LaTiSi2 (Pmn21)

The starting structure is that of LaSi (Pnma), with half of the La replaced by Ti in one ordered arrangement.

Method
Structure relaxed by PBEsol in the program VASP. Relaxed separately: the machine-learned potential PET-MAD-S 1.6.

Computing times, on virtual CPUs of a shared server
Method | k-points | One run
PBEsol (VASP) | 11×5×8 | 4.9 min on 2 CPUs
PET-MAD-S 1.6 | n/a | under 1 s on 1 CPU
One run is the wall time to compute the 8-atom cell from scratch, at fixed geometry with those k-points, plus any analysis of its bands, orbitals and charges, which differs between methods.

The density of states is a broadened average over interpolated bands, and can be 20% or more from the value at the Fermi level itself.

Properties
Method | Formation energy (eV/atom) | Volume per atom (Å³) | Bulk modulus (GPa) | Density of states at E_F (states/eV per atom)
PBEsol | −0.663 | 19.18 | n/a | 0.68
PET-MAD-S 1.6 | −0.656 | 19.55 | 88 | n/a

It has no band gap in PBEsol, and the states at the Fermi level are mainly Ti d.

Stability
At 0 K, PET-MAD-S 1.6 finds no imaginary vibration in a supercell of 32 atoms.

Structure
Orthorhombic, Pmn21 (No. 31), with a = 3.725 Å, b = 7.710 Å, c = 5.343 Å
Si 2a (0, 0.257, 0.862), 2a (0, 0.672, 0.641)
Ti 2a (0, 0.561, 0.119)
La 2a (0, 0.072, 0.378)